Relaxed structures: PbZnS2

In PbZnS2, every Zn atom was replaced by Mg, Cd or Hg. Each began in the structure of PbZnS2, and the atoms and the lattice relaxed within its symmetry.

PbZnS2 (I4/mcm), unstable to distortion according to a learned potential, relaxed in PBE:
{"group": "I4/mcm", "cell": {"a": 7.243, "c": 6.555}, "sites": [["Pb", "4a", 0, 0, 0.25], ["S", "8h", 0.1717, 0.3283, 0.5], ["Zn", "4b", 0, 0.5, 0.25]]}

PbMgS2 (I4/mcm), unstable to distortion according to a learned potential, relaxed in PBE:
{"group": "I4/mcm", "cell": {"a": 7.285, "c": 6.712}, "sites": [["Mg", "4b", 0, 0.5, 0.25], ["Pb", "4a", 0, 0, 0.25], ["S", "8h", 0.1798, 0.3202, 0.5]]}

PbCdS2 (I4/mcm), unstable to distortion according to a learned potential, relaxed in PBE:
{"group": "I4/mcm", "cell": {"a": 7.329, "c": 6.913}, "sites": [["Cd", "4b", 0, 0.5, 0.25], ["Pb", "4a", 0, 0, 0.25], ["S", "8h", 0.1876, 0.3124, 0.5]]}

PbCdS2 (I4/mcm), held on the lattice of PbZnS2, relaxed in PBE:
{"group": "I4/mcm", "cell": {"a": 7.243, "c": 6.555}, "sites": [["Cd", "4b", 0, 0.5, 0.25], ["Pb", "4a", 0, 0, 0.25], ["S", "8h", 0.1924, 0.3076, 0.5]]}

PbCdS2 (I4/mcm), held on the lattice of PbZnS2, relaxed in r2SCAN:
{"group": "I4/mcm", "cell": {"a": 7.198, "c": 6.499}, "sites": [["Cd", "4b", 0, 0.5, 0.25], ["Pb", "4a", 0, 0, 0.25], ["S", "8h", 0.1924, 0.3076, 0.5]]}
